Relaxed structures from a DFT study of P on O's site in Al2O3 (R-3c)

They can include metastable forms and reference structures, such as a clean host or a free molecule. Learned potentials proposed many of the starting structures, and made any amorphous part.

A periodic cell (Al32O47P, charge +5), relaxed in DD-RSH-CAM:
80
Lattice="-4.7595 -8.2436 0 -9.5189 0 0 -4.7595 -2.7479 -8.6638" pbc="T T T"
Al -9.517 -5.494 -8.657
Al -14.258 -8.236 -8.434
Al -9.482 -8.19 -8.403
Al -11.875 -4.176 -8.392
Al -7.199 -4.105 -8.411
Al -4.757 -2.74 -8.379
O -6.41 -2.624 -7.67
O -13.359 -9.629 -7.609
O -8.58 -9.621 -7.642
O -11.145 -8.357 -7.625
O -15.929 -8.307 -7.643
O -13.532 -6.738 -7.605
O -6.214 -5.462 -7.632
O -13.543 -4.201 -7.625
O -11.194 -2.638 -7.591
O -8.783 -6.748 -7.544
O -10.967 -5.5 -7.539
O -8.795 -4.234 -7.544
Al -7.121 -6.805 -6.75
Al -11.879 -6.898 -6.744
Al -9.536 -2.752 -6.739
Al -11.949 -9.642 -6.351
Al -16.573 -9.471 -6.426
Al -14.238 -5.528 -6.342
Al -9.519 -5.506 -6.129
O -15.037 -9.738 -5.475
O -12.608 -8.142 -5.466
O -15.203 -6.849 -5.473
O -10.264 -9.765 -5.411
O -7.877 -8.185 -5.437
O -10.443 -6.9 -5.378
O -12.636 -5.567 -5.414
O -7.849 -5.608 -5.386
O -10.279 -4.011 -5.377
O -5.508 -3.987 -5.442
O -8.053 -2.753 -5.425
P -4.626 -2.755 -5.422
Al -14.278 -8.242 -4.723
Al -9.478 -8.221 -4.509
Al -7.19 -4.107 -4.501
Al -11.813 -4.276 -4.427
Al -11.881 -6.942 -4.102
Al -7.12 -6.849 -4.107
Al -9.537 -2.751 -4.113
O -6.208 -8.245 -3.313
O -13.543 -6.997 -3.307
O -11.193 -2.864 -3.259
O -8.796 -1.267 -3.308
O -10.974 -8.285 -3.22
O -8.772 -7.007 -3.247
O -11.17 -5.438 -3.208
O -6.386 -5.387 -3.227
O -8.6 -4.117 -3.243
O -3.822 -4.123 -3.214
O -6.408 -2.877 -3.18
O -4.025 -1.299 -3.224
Al -4.722 -5.554 -2.451
Al -4.756 -2.761 -2.471
Al -2.356 -1.326 -2.46
Al -9.498 -5.511 -2.418
Al -7.199 -1.396 -2.44
Al -14.277 -8.252 -2.194
Al -9.503 -8.202 -1.908
Al -11.857 -4.163 -1.873
Al -7.186 -4.135 -1.907
O -5.43 -4.126 -1.16
O -3.223 -2.657 -1.16
O -5.599 -1.477 -1.153
O -7.853 -8.386 -1.107
O -10.231 -6.762 -1.088
O -12.843 -5.499 -1.095
O -8.063 -5.5 -1.094
O -10.231 -4.239 -1.1
O -7.854 -2.615 -1.08
O -12.738 -8.345 -1.03
O -5.429 -6.877 -1.028
O -10.359 -1.279 -1.033
Al -7.186 -6.864 -0.281
Al -11.858 -6.837 -0.315
Al -9.503 -2.798 -0.28

A periodic cell (Al32O47P, charge +4, net moment 1 μB), relaxed in DD-RSH-CAM:
80
Lattice="-4.7595 -8.2436 0 -9.5189 0 0 -4.7595 -2.7479 -8.6638" pbc="T T T"
Al -14.258 -8.233 -8.437
Al -9.486 -8.167 -8.43
Al -11.868 -4.18 -8.425
Al -7.201 -4.097 -8.42
Al -4.739 -2.728 -8.278
O -8.547 -9.553 -7.702
O -13.537 -4.269 -7.695
O -6.428 -2.614 -7.674
O -13.357 -9.616 -7.602
O -15.918 -8.302 -7.638
O -11.148 -8.341 -7.635
O -13.543 -6.749 -7.605
O -8.789 -6.73 -7.559
O -10.967 -5.498 -7.551
O -6.233 -5.466 -7.643
O -8.803 -4.223 -7.553
O -11.206 -2.636 -7.593
Al -7.13 -6.807 -6.755
Al -11.893 -6.888 -6.748
Al -9.538 -2.738 -6.743
Al -16.59 -9.475 -6.424
Al -11.923 -9.63 -6.326
Al -14.263 -5.515 -6.337
Al -9.527 -5.495 -6.134
P -4.6 -2.744 -5.608
O -15.043 -9.731 -5.474
O -12.615 -8.131 -5.462
O -15.214 -6.85 -5.47
O -10.29 -9.731 -5.38
O -7.886 -8.176 -5.441
O -10.45 -6.89 -5.389
O -12.643 -5.564 -5.425
O -7.852 -5.601 -5.394
O -10.295 -3.997 -5.385
O -5.502 -4.031 -5.43
O -8.06 -2.745 -5.43
Al -14.284 -8.237 -4.712
Al -9.503 -8.247 -4.521
Al -7.148 -4.092 -4.529
Al -11.868 -4.228 -4.447
Al -11.883 -6.916 -4.109
Al -7.136 -6.845 -4.111
Al -9.539 -2.754 -4.117
O -6.211 -8.232 -3.305
O -13.547 -6.997 -3.303
O -8.786 -6.989 -3.259
O -8.595 -4.117 -3.26
O -11.201 -2.842 -3.261
O -8.811 -1.259 -3.305
O -10.996 -8.263 -3.211
O -11.171 -5.411 -3.234
O -6.392 -5.39 -3.222
O -3.813 -4.136 -3.188
O -6.418 -2.87 -3.187
O -4.03 -1.247 -3.186
Al -4.721 -5.551 -2.453
Al -4.754 -2.75 -2.548
Al -9.506 -5.498 -2.432
Al -7.207 -1.392 -2.45
Al -2.36 -1.307 -2.445
Al -14.285 -8.244 -2.158
Al -9.504 -8.191 -1.92
Al -11.862 -4.151 -1.896
Al -7.185 -4.132 -1.927
O -5.432 -4.127 -1.163
O -3.223 -2.642 -1.166
O -5.618 -1.457 -1.151
O -7.861 -8.362 -1.098
O -10.24 -6.752 -1.093
O -12.836 -5.482 -1.115
O -8.065 -5.491 -1.1
O -10.236 -4.23 -1.111
O -7.858 -2.624 -1.108
O -12.738 -8.343 -1.027
O -5.435 -6.857 -1.027
O -10.382 -1.282 -1.042
Al -7.186 -6.852 -0.273
Al -11.869 -6.815 -0.319
Al -9.501 -2.791 -0.283
Al -4.76 -2.731 -0.025

A periodic cell (Al32O47P, charge +3), relaxed in DD-RSH-CAM:
80
Lattice="-4.7595 -8.2436 0 -9.5189 0 0 -4.7595 -2.7479 -8.6638" pbc="T T T"
Al -14.247 -8.244 -8.429
Al -9.52 -8.142 -8.422
Al -11.837 -4.173 -8.422
Al -7.187 -4.137 -8.415
Al -4.67 -2.717 -8.005
O -8.521 -9.475 -7.692
O -13.518 -4.331 -7.707
O -6.421 -2.632 -7.665
O -13.36 -9.628 -7.583
O -11.169 -8.353 -7.61
O -15.894 -8.289 -7.619
O -13.538 -6.77 -7.593
O -8.783 -6.719 -7.569
O -10.958 -5.513 -7.566
O -6.214 -5.492 -7.63
O -8.807 -4.228 -7.565
O -11.225 -2.63 -7.536
Al -7.133 -6.809 -6.752
Al -11.895 -6.879 -6.743
Al -9.532 -2.753 -6.731
Al -16.572 -9.461 -6.415
Al -11.942 -9.611 -6.31
Al -14.279 -5.525 -6.332
Al -9.527 -5.505 -6.223
P -4.64 -2.741 -5.578
O -5.589 -4.076 -5.473
O -15.041 -9.733 -5.437
O -10.349 -9.665 -5.388
O -7.888 -8.191 -5.422
O -12.634 -8.123 -5.429
O -15.219 -6.864 -5.44
O -10.461 -6.881 -5.399
O -12.649 -5.558 -5.424
O -7.87 -5.628 -5.405
O -10.279 -4.016 -5.396
O -8.074 -2.749 -5.421
Al -14.292 -8.238 -4.644
Al -9.512 -8.21 -4.528
Al -7.186 -4.131 -4.549
Al -11.8 -4.299 -4.434
Al -11.895 -6.945 -4.084
Al -7.127 -6.862 -4.091
Al -9.529 -2.748 -4.105
O -6.203 -8.247 -3.272
O -13.543 -7.012 -3.26
O -8.781 -6.985 -3.253
O -8.589 -4.123 -3.261
O -11.215 -2.87 -3.28
Al -4.663 -2.775 -3.305
O -8.79 -1.272 -3.267
O -10.986 -8.27 -3.196
O -11.139 -5.457 -3.223
O -6.39 -5.401 -3.213
O -3.759 -4.237 -3.157
O -6.407 -2.887 -3.193
O -4.003 -1.186 -3.145
Al -4.736 -5.577 -2.374
Al -9.488 -5.507 -2.419
Al -7.167 -1.409 -2.403
Al -2.337 -1.33 -2.374
Al -14.274 -8.266 -2.074
Al -9.513 -8.218 -1.88
Al -7.137 -4.157 -1.909
Al -11.87 -4.138 -1.857
O -7.855 -8.359 -1.075
O -10.234 -6.758 -1.068
O -12.811 -5.486 -1.099
O -8.061 -5.509 -1.092
O -10.221 -4.245 -1.113
O -5.457 -4.226 -1.093
O -7.843 -2.651 -1.119
O -3.133 -2.63 -1.106
O -5.689 -1.378 -1.068
O -10.398 -1.337 -1.069
O -12.739 -8.339 -0.975
O -5.438 -6.849 -1.02
Al -7.164 -6.867 -0.261
Al -11.872 -6.807 -0.308
Al -9.484 -2.799 -0.295
Al -4.757 -2.734 -0.17

A periodic cell (Al32O47P, charge +2, net moment 1 μB), relaxed in DD-RSH-CAM:
80
Lattice="-4.7595 -8.2436 0 -9.5189 0 0 -4.7595 -2.7479 -8.6638" pbc="T T T"
Al -9.551 -8.166 -8.466
Al -11.811 -4.11 -8.492
Al -7.15 -4.101 -8.46
Al -14.265 -8.237 -8.422
O -8.611 -9.494 -7.672
O -13.376 -9.595 -7.575
O -11.19 -8.34 -7.586
O -15.918 -8.247 -7.622
O -13.554 -6.66 -7.581
O -8.775 -6.707 -7.599
O -10.973 -5.461 -7.561
O -6.13 -5.402 -7.579
O -8.778 -4.221 -7.596
O -11.121 -2.61 -7.621
O -6.487 -2.596 -7.63
O -13.292 -3.91 -7.185
Al -4.96 -2.424 -6.844
Al -11.891 -6.856 -6.731
Al -7.128 -6.746 -6.75
Al -9.488 -2.762 -6.725
Al -16.545 -9.333 -6.369
Al -11.999 -9.575 -6.251
Al -9.499 -5.521 -6.26
Al -14.285 -5.506 -6.161
P -12.558 -3.122 -5.897
O -15.006 -9.723 -5.436
O -10.305 -9.708 -5.436
O -12.662 -8.153 -5.399
O -7.87 -8.078 -5.435
O -15.212 -6.876 -5.407
O -10.439 -6.895 -5.417
O -12.621 -5.731 -5.353
O -7.846 -5.603 -5.427
O -5.503 -3.995 -5.362
O -8.068 -2.74 -5.408
O -10.127 -4.085 -5.348
Al -9.509 -8.26 -4.586
Al -7.179 -4.136 -4.556
Al -14.298 -8.26 -4.546
Al -11.711 -4.406 -4.397
Al -11.918 -6.994 -4.081
Al -7.142 -6.877 -4.083
Al -9.508 -2.766 -4.079
Al -4.86 -2.832 -4.001
O -6.228 -8.276 -3.258
O -4.02 -1.342 -3.337
O -10.965 -8.3 -3.243
O -13.564 -7.03 -3.227
O -8.79 -7.023 -3.247
O -11.156 -5.521 -3.178
O -6.425 -5.392 -3.239
O -3.827 -4.167 -3.223
O -8.599 -4.14 -3.215
O -11.159 -2.931 -3.241
O -6.463 -2.877 -3.209
O -8.809 -1.283 -3.235
Al -9.5 -5.542 -2.392
Al -4.776 -5.532 -2.414
Al -7.17 -1.381 -2.414
Al -2.395 -1.405 -2.448
Al -14.299 -8.252 -1.923
Al -9.528 -8.249 -1.927
Al -11.938 -4.127 -1.881
Al -7.151 -4.125 -1.907
O -12.633 -8.373 -1.068
O -7.873 -8.373 -1.119
O -10.246 -6.775 -1.07
O -5.514 -6.755 -1.098
O -12.847 -5.485 -1.106
O -8.085 -5.487 -1.069
O -10.274 -4.279 -1.097
O -5.501 -4.213 -1.076
O -3.093 -2.627 -1.083
O -5.676 -1.392 -1.104
O -7.901 -2.609 -1.019
O -10.416 -1.38 -1.05
Al -7.162 -6.861 -0.271
Al -11.93 -6.847 -0.322
Al -9.584 -2.846 -0.332
Al -4.743 -2.732 -0.234

A periodic cell (Al32O47P, charge +1), relaxed in DD-RSH-CAM:
80
Lattice="-4.7595 -8.2436 0 -9.5189 0 0 -4.7595 -2.7479 -8.6638" pbc="T T T"
Al -9.537 -8.178 -8.451
Al -7.145 -4.106 -8.46
Al -14.26 -8.233 -8.431
Al -11.82 -4.068 -8.429
O -8.618 -9.512 -7.668
O -11.056 -2.558 -7.705
O -13.359 -9.587 -7.583
O -11.194 -8.326 -7.598
O -15.899 -8.246 -7.617
O -13.55 -6.653 -7.586
O -8.773 -6.709 -7.596
O -10.967 -5.454 -7.555
O -6.136 -5.415 -7.589
O -8.771 -4.224 -7.599
O -6.482 -2.601 -7.635
O -13.291 -3.89 -7.116
Al -4.962 -2.435 -6.804
Al -11.893 -6.846 -6.731
Al -7.122 -6.773 -6.738
Al -9.493 -2.759 -6.745
Al -16.501 -9.392 -6.38
Al -9.496 -5.521 -6.262
Al -12.006 -9.569 -6.248
Al -14.283 -5.47 -6.161
P -12.682 -2.999 -5.691
O -14.95 -9.707 -5.437
O -10.367 -9.67 -5.448
O -12.662 -8.136 -5.402
O -7.854 -8.095 -5.44
O -15.204 -6.866 -5.402
O -10.436 -6.894 -5.421
O -12.613 -5.717 -5.353
O -7.861 -5.621 -5.422
O -10.128 -4.079 -5.365
O -5.602 -4.055 -5.356
O -8.072 -2.742 -5.412
Al -9.509 -8.277 -4.598
Al -14.289 -8.246 -4.551
Al -7.203 -4.147 -4.552
Al -11.696 -4.392 -4.425
Al -11.913 -6.983 -4.082
Al -7.142 -6.887 -4.089
Al -4.842 -2.885 -4.053
Al -9.506 -2.752 -4.095
O -6.223 -8.284 -3.26
O -8.786 -7.026 -3.255
O -4.033 -1.337 -3.33
O -10.974 -8.29 -3.235
O -13.561 -7.033 -3.225
O -11.148 -5.51 -3.193
O -6.44 -5.411 -3.216
O -3.847 -4.195 -3.169
O -8.602 -4.136 -3.218
O -11.153 -2.919 -3.234
O -6.455 -2.883 -3.202
O -8.798 -1.282 -3.228
Al -9.497 -5.545 -2.397
Al -4.783 -5.542 -2.398
Al -7.156 -1.387 -2.391
Al -2.405 -1.407 -2.448
Al -14.291 -8.261 -1.921
Al -9.527 -8.256 -1.94
Al -11.951 -4.137 -1.893
Al -7.142 -4.122 -1.904
O -12.638 -8.373 -1.059
O -7.872 -8.371 -1.119
O -10.232 -6.759 -1.101
O -5.51 -6.762 -1.101
O -12.834 -5.501 -1.087
O -8.079 -5.483 -1.071
O -10.277 -4.278 -1.101
O -5.501 -4.222 -1.056
O -3.096 -2.63 -1.085
O -5.679 -1.391 -1.1
O -7.899 -2.607 -1.009
O -10.413 -1.381 -1.048
Al -11.906 -6.861 -0.305
Al -7.154 -6.859 -0.266
Al -9.584 -2.848 -0.332
Al -4.75 -2.729 -0.237

A periodic cell (Al32O47P, net moment 1 μB), relaxed in DD-RSH-CAM:
80
Lattice="-4.7595 -8.2436 0 -9.5189 0 0 -4.7595 -2.7479 -8.6638" pbc="T T T"
Al -7.159 -4.112 -8.457
Al -14.258 -8.215 -8.445
Al -9.535 -8.208 -8.446
Al -11.906 -4.099 -8.414
O -8.608 -9.552 -7.683
O -11.112 -2.582 -7.666
O -13.358 -9.6 -7.601
O -11.187 -8.339 -7.604
O -15.907 -8.245 -7.637
O -13.549 -6.731 -7.58
O -8.797 -6.722 -7.599
O -10.985 -5.471 -7.565
O -6.215 -5.456 -7.599
O -13.57 -4.203 -7.577
O -8.793 -4.226 -7.599
O -6.466 -2.614 -7.625
Al -4.869 -2.641 -6.829
Al -11.901 -6.868 -6.738
Al -7.142 -6.767 -6.75
Al -9.504 -2.753 -6.749
Al -16.473 -9.357 -6.39
Al -11.952 -9.599 -6.267
Al -9.511 -5.516 -6.272
Al -14.268 -5.457 -6.234
O -14.898 -9.679 -5.465
O -7.854 -8.05 -5.459
O -10.337 -9.7 -5.449
O -12.633 -8.14 -5.413
O -15.196 -6.854 -5.421
O -10.437 -6.89 -5.42
O -12.613 -5.695 -5.382
O -7.873 -5.605 -5.429
O -10.139 -4.067 -5.377
O -5.579 -4.046 -5.391
P -12.645 -2.745 -5.422
O -8.062 -2.749 -5.42
Al -9.508 -8.285 -4.608
Al -14.27 -8.228 -4.569
Al -7.194 -4.145 -4.575
Al -11.712 -4.386 -4.451
Al -11.903 -6.975 -4.092
Al -7.142 -6.873 -4.104
Al -9.505 -2.744 -4.093
Al -4.869 -2.856 -4.017
O -6.225 -8.27 -3.278
O -8.789 -7.008 -3.261
O -4.052 -1.292 -3.264
O -10.974 -8.286 -3.244
O -13.556 -7.018 -3.242
O -11.149 -5.495 -3.202
O -6.429 -5.399 -3.237
O -3.849 -4.188 -3.159
O -8.599 -4.141 -3.242
O -11.111 -2.914 -3.175
O -6.464 -2.882 -3.217
O -8.794 -1.27 -3.242
Al -9.498 -5.525 -2.396
Al -4.775 -5.534 -2.396
Al -7.159 -1.386 -2.386
Al -2.386 -1.398 -2.428
Al -14.296 -8.261 -1.936
Al -9.529 -8.253 -1.94
Al -11.919 -4.119 -1.877
Al -7.153 -4.126 -1.918
O -12.639 -8.371 -1.098
O -7.878 -8.362 -1.109
O -10.243 -6.756 -1.098
O -5.51 -6.764 -1.113
O -12.828 -5.498 -1.089
O -8.071 -5.497 -1.088
O -10.241 -4.24 -1.08
O -5.509 -4.233 -1.066
O -7.879 -2.635 -1.069
O -3.121 -2.626 -1.081
O -10.455 -1.367 -1.085
O -5.695 -1.383 -1.093
Al -11.919 -6.876 -0.302
Al -7.152 -6.868 -0.26
Al -9.529 -2.74 -0.238
Al -4.777 -2.733 -0.242

A periodic cell (Al32O47P, charge -1), relaxed in DD-RSH-CAM:
80
Lattice="-4.7595 -8.2436 0 -9.5189 0 0 -4.7595 -2.7479 -8.6638" pbc="T T T"
Al -7.152 -4.11 -8.456
Al -14.261 -8.227 -8.436
Al -9.529 -8.203 -8.444
Al -11.913 -4.097 -8.391
O -8.611 -9.542 -7.702
O -13.605 -4.27 -7.662
O -11.089 -2.58 -7.689
O -13.347 -9.605 -7.594
O -15.907 -8.265 -7.608
O -11.181 -8.34 -7.605
O -13.548 -6.757 -7.578
O -8.797 -6.719 -7.593
O -10.986 -5.476 -7.554
O -6.229 -5.474 -7.609
O -8.789 -4.225 -7.595
O -6.44 -2.618 -7.616
Al -4.811 -2.686 -6.836
Al -11.903 -6.881 -6.731
Al -7.139 -6.775 -6.741
Al -9.508 -2.75 -6.743
Al -11.93 -9.612 -6.259
Al -16.499 -9.379 -6.337
Al -9.504 -5.515 -6.262
Al -14.26 -5.451 -6.241
O -14.883 -9.681 -5.458
O -7.858 -8.016 -5.45
O -10.344 -9.677 -5.432
O -12.627 -8.152 -5.409
O -15.19 -6.853 -5.417
O -10.43 -6.89 -5.415
O -12.616 -5.729 -5.383
O -7.866 -5.593 -5.423
O -10.123 -4.065 -5.374
O -5.585 -4.067 -5.401
P -12.696 -2.75 -5.414
O -8.054 -2.75 -5.416
Al -9.5 -8.291 -4.591
Al -14.264 -8.228 -4.571
Al -7.171 -4.131 -4.574
Al -11.737 -4.365 -4.498
Al -11.899 -6.967 -4.091
Al -7.144 -6.861 -4.102
Al -9.509 -2.747 -4.089
Al -4.812 -2.811 -3.995
O -6.227 -8.265 -3.279
O -8.788 -6.981 -3.255
O -10.989 -8.267 -3.224
O -13.556 -7.02 -3.239
O -11.149 -5.475 -3.224
O -6.423 -5.399 -3.227
O -8.587 -4.136 -3.239
O -6.439 -2.877 -3.216
O -8.791 -1.27 -3.238
O -4.087 -1.225 -3.17
O -3.852 -4.199 -3.13
O -11.087 -2.915 -3.142
Al -9.502 -5.514 -2.396
Al -4.77 -5.538 -2.389
Al -7.152 -1.387 -2.377
Al -2.393 -1.4 -2.441
Al -14.296 -8.265 -1.936
Al -9.528 -8.245 -1.918
Al -11.918 -4.118 -1.894
Al -7.145 -4.128 -1.921
O -12.643 -8.372 -1.091
O -7.873 -8.348 -1.083
O -5.509 -6.764 -1.114
O -10.244 -6.746 -1.095
O -12.817 -5.497 -1.084
O -8.066 -5.497 -1.084
O -10.242 -4.25 -1.075
O -5.508 -4.232 -1.055
O -7.874 -2.649 -1.086
O -3.125 -2.625 -1.078
O -10.464 -1.367 -1.094
O -5.705 -1.383 -1.073
Al -11.918 -6.877 -0.277
Al -9.528 -2.749 -0.251
Al -7.145 -6.866 -0.247
Al -4.776 -2.729 -0.233

A periodic cell (Al32O47P, charge +3), relaxed in r2SCAN:
80
Lattice="-4.7595 -8.2436 0 -9.5189 0 0 -4.7595 -2.7479 -8.6638" pbc="T T T"
Al -14.248 -8.247 -8.426
Al -9.52 -8.141 -8.424
Al -11.836 -4.18 -8.424
Al -7.19 -4.14 -8.414
Al -4.673 -2.724 -7.998
O -8.529 -9.472 -7.676
O -13.512 -4.34 -7.687
O -13.363 -9.628 -7.577
O -11.163 -8.357 -7.605
O -15.893 -8.297 -7.611
O -13.534 -6.779 -7.594
O -8.777 -6.721 -7.571
O -10.96 -5.52 -7.568
O -6.216 -5.496 -7.629
O -8.811 -4.225 -7.568
O -6.428 -2.64 -7.645
O -11.231 -2.641 -7.537
Al -11.893 -6.886 -6.743
Al -7.132 -6.82 -6.75
Al -9.535 -2.752 -6.732
Al -16.591 -9.482 -6.396
Al -11.928 -9.622 -6.303
Al -14.275 -5.535 -6.33
Al -9.526 -5.503 -6.224
P -4.582 -2.743 -5.589
O -5.559 -4.083 -5.466
O -15.049 -9.738 -5.43
O -10.319 -9.661 -5.389
O -7.889 -8.186 -5.415
O -12.626 -8.132 -5.426
O -15.214 -6.865 -5.437
O -10.456 -6.881 -5.401
O -12.65 -5.564 -5.428
O -7.865 -5.621 -5.408
O -10.286 -4.011 -5.404
O -8.065 -2.75 -5.421
Al -14.289 -8.242 -4.643
Al -7.175 -4.127 -4.551
Al -9.512 -8.202 -4.524
Al -11.82 -4.274 -4.451
Al -11.895 -6.929 -4.086
Al -7.131 -6.862 -4.092
Al -9.53 -2.751 -4.104
O -6.208 -8.244 -3.271
O -13.542 -7.007 -3.263
O -8.595 -4.122 -3.263
O -11.222 -2.855 -3.284
Al -4.673 -2.77 -3.316
O -8.792 -1.274 -3.268
O -10.99 -8.26 -3.195
O -8.78 -6.977 -3.249
O -11.14 -5.446 -3.228
O -6.392 -5.4 -3.22
O -3.769 -4.241 -3.174
O -6.419 -2.877 -3.209
O -3.999 -1.178 -3.161
Al -4.745 -5.575 -2.379
Al -9.492 -5.503 -2.418
Al -7.17 -1.398 -2.404
Al -2.338 -1.328 -2.377
Al -14.276 -8.263 -2.066
Al -9.511 -8.211 -1.882
Al -7.144 -4.153 -1.913
Al -11.871 -4.144 -1.869
O -7.857 -8.358 -1.071
O -10.236 -6.758 -1.067
O -12.816 -5.489 -1.096
O -8.058 -5.507 -1.09
O -10.226 -4.244 -1.113
O -5.465 -4.221 -1.1
O -7.846 -2.649 -1.117
O -3.135 -2.634 -1.115
O -5.685 -1.375 -1.075
O -10.398 -1.341 -1.062
O -12.736 -8.34 -0.975
O -5.446 -6.845 -1.021
Al -7.167 -6.865 -0.255
Al -11.869 -6.81 -0.296
Al -9.488 -2.805 -0.29
Al -4.757 -2.735 -0.178

A periodic cell (Al32O47P, charge +4, atomic moments summing to 0.6 μB), relaxed in r2SCAN:
80
Lattice="-4.7595 -8.2436 0 -9.5189 0 0 -4.7595 -2.7479 -8.6638" pbc="T T T"
Al -14.269 -8.244 -8.393
Al -9.487 -8.186 -8.376
Al -11.872 -4.19 -8.385
Al -7.209 -4.113 -8.378
Al -4.758 -2.749 -8.267
O -13.361 -9.624 -7.566
O -8.582 -9.602 -7.62
O -15.931 -8.332 -7.589
O -11.151 -8.348 -7.608
O -13.544 -6.755 -7.571
O -6.237 -5.481 -7.619
O -13.541 -4.249 -7.623
O -11.205 -2.659 -7.568
O -6.423 -2.633 -7.621
O -8.784 -6.745 -7.524
O -10.974 -5.512 -7.524
O -8.811 -4.232 -7.523
Al -11.897 -6.897 -6.717
Al -7.123 -6.835 -6.719
Al -9.54 -2.74 -6.712
Al -16.648 -9.538 -6.359
Al -11.897 -9.651 -6.292
Al -14.262 -5.493 -6.304
Al -9.524 -5.501 -6.122
O -15.062 -9.748 -5.432
O -10.243 -9.704 -5.405
O -7.885 -8.175 -5.399
O -12.608 -8.148 -5.429
O -10.45 -6.892 -5.366
O -15.205 -6.846 -5.435
O -12.646 -5.569 -5.394
O -7.85 -5.603 -5.373
O -10.293 -4.006 -5.367
O -5.511 -4.011 -5.448
O -8.057 -2.751 -5.401
P -4.551 -2.75 -5.221
Al -14.287 -8.247 -4.69
Al -9.504 -8.224 -4.497
Al -7.151 -4.104 -4.512
Al -11.851 -4.239 -4.428
Al -11.888 -6.921 -4.078
Al -7.133 -6.85 -4.082
Al -9.538 -2.76 -4.089
O -6.212 -8.237 -3.277
O -13.543 -7.003 -3.273
O -8.806 -1.274 -3.279
O -10.992 -8.268 -3.186
O -8.78 -6.983 -3.225
O -11.162 -5.431 -3.199
O -6.389 -5.394 -3.197
O -8.603 -4.121 -3.231
O -11.207 -2.85 -3.236
O -6.431 -2.87 -3.178
O -4.012 -1.225 -3.158
O -3.798 -4.188 -3.149
Al -4.743 -2.763 -2.561
Al -4.734 -5.576 -2.399
Al -9.503 -5.504 -2.396
Al -7.204 -1.389 -2.413
Al -2.344 -1.316 -2.404
Al -14.278 -8.257 -2.138
Al -9.502 -8.194 -1.886
Al -11.865 -4.177 -1.858
Al -7.19 -4.141 -1.899
O -7.858 -8.371 -1.058
O -10.239 -6.763 -1.054
O -12.838 -5.508 -1.052
O -8.066 -5.499 -1.067
O -10.24 -4.242 -1.074
O -5.439 -4.138 -1.14
O -3.219 -2.654 -1.14
O -7.862 -2.631 -1.069
O -5.621 -1.463 -1.127
O -12.738 -8.35 -1
O -5.44 -6.868 -1.001
O -10.377 -1.294 -1.012
Al -11.86 -6.839 -0.26
Al -7.191 -6.857 -0.235
Al -9.505 -2.806 -0.243
Al -4.765 -2.749 -0.01
